Crystal record: NbAlMo (P3m1)

NbAlMo was derived from NbWMo (P3m1; itself made from Mo by substitution) by replacing W by Al.

VASP relaxed the cell in PBEsol, with PBE PAW potentials (Al, Nb_sv, Mo_sv), a 500 eV cutoff, Gaussian smearing of 0.1 eV. A copy was also relaxed with the machine-learned potential MACE-MPA-0, r2SCAN (our DFT code) and revPBE (our DFT code).

Computing times, on virtual CPUs of a shared Intel Xeon (Granite Rapids) server
Method | k-points | One run
PBEsol (VASP) | 10×10×14 | not given
revPBE (our DFT code) | 10×10×14 | 14 s on 1 CPU
r2SCAN (our DFT code) | 10×10×14 | 67 s on 1 CPU
MACE-MPA-0 | n/a | under 1 s on 1 CPU
One run is the wall time to compute the 3-atom cell from scratch, at fixed geometry with those k-points, plus any analysis of its bands, orbitals and charges, which differs between methods.

The density of states is a broadened average over interpolated bands, and can be 20% or more from the value at the Fermi level itself. The Fermi velocity is from interpolated bands, which at times puts it 10 to 20% too low.

{"space_group": "P3m1 (No. 156)", "abc_angstrom": [4.505, 4.505, 2.738], "angles": [90, 90, 120], "sites": [["Nb", "1c", 0.6667, 0.3333, 0.7102], ["Mo", "1a", 0, 0, 0.9741], ["Al", "1b", 0.3333, 0.6667, 0.3157]]}

Formation energy (eV/atom): PBEsol gives −0.160, MACE-MPA-0 gives −0.178, r2SCAN gives −0.210, revPBE gives −0.171
Volume per atom (Å³): PBEsol gives 16.04, MACE-MPA-0 gives 16.29, r2SCAN gives 16.38, revPBE gives 16.70
Bulk modulus (GPa): MACE-MPA-0 gives 190
Density of states at E_F (states/eV per atom): PBEsol gives 0.55, r2SCAN gives 0.45, revPBE gives 0.53
Mean Fermi velocity (10⁵ m/s): PBEsol gives 4.1, r2SCAN gives 4.2, revPBE gives 3.9

It has no band gap in PBEsol, and the states at the Fermi level are mainly Mo d and Nb d.

At 0 K, MACE-MPA-0 finds no imaginary vibration in a supercell of 48 atoms.